RbKNa2C2O6 (P3m1)

This crystal was derived from KNaCO3 (P3m1; itself made from Na2CO3 by substitution) by replacing 50% of the K by Rb in an ordered pattern.

How was it computed?
We optimised the atoms and lattice with plane-wave PBEsol in VASP, keeping the symmetry. We then ran the hybrid PBE0@PBE (GPAW) on the result. For comparison we relaxed it with the machine-learned potential SevenNet-l3i5.

Computing times, on virtual CPUs of a shared server
Method | k-points | One run
PBEsol (VASP) | 5×5×4 | not given
SCAN (GPAW) | 5×5×4 | 6.1 min on 4 CPUs
PBE0@PBE (GPAW) | 3×3×2 | 73 s on 4 CPUs
SevenNet-l3i5 | n/a | under 1 s on 1 CPU
One run is the wall time to compute the 12-atom cell from scratch, at fixed geometry with those k-points, plus any analysis of its bands, orbitals and charges, which differs between methods.

A machine-learned potential finds that this structure, once disturbed, distorts and gains at least 14 meV per atom. The formation energy's elemental references include diamond-cubic C.

Where are the atoms?
{"space_group": "P3m1 (No. 156)", "abc_angstrom": [5.547, 5.547, 6.647], "angles": [90, 90, 120], "sites": [["C", "1a", 0, 0, 0.284], ["C", "1c", 0.6667, 0.3333, 0.7262], ["O", "3d", 0.1352, 0.2704, 0.286], ["O", "3d", 0.5313, 0.0627, 0.7256], ["Na", "1a", 0, 0, 0.6863], ["Na", "1b", 0.3333, 0.6667, 0.5053], ["Rb", "1c", 0.6667, 0.3333, 0.2617], ["K", "1b", 0.3333, 0.6667, 0.0017]]}

What does the calculation predict?
Property | PBEsol | PBE0@PBE | SevenNet-l3i5
Band gap (eV) | 3.21 | 5.82 | n/a
Formation energy (eV/atom) | −1.779 | n/a | −1.733
Volume per atom (Å³) | 14.76 | n/a | 15.45
Harmonic-mean electron mass (m_e) | 0.598 | n/a | n/a

In PBEsol the gap is direct; the valence edge is mainly O p; the conduction edge is mainly Na s and O s.

What is known of its stability?
At 0 K, SevenNet-l3i5 finds it unstable, with imaginary vibration at the zone centre (down to 122i cm⁻¹).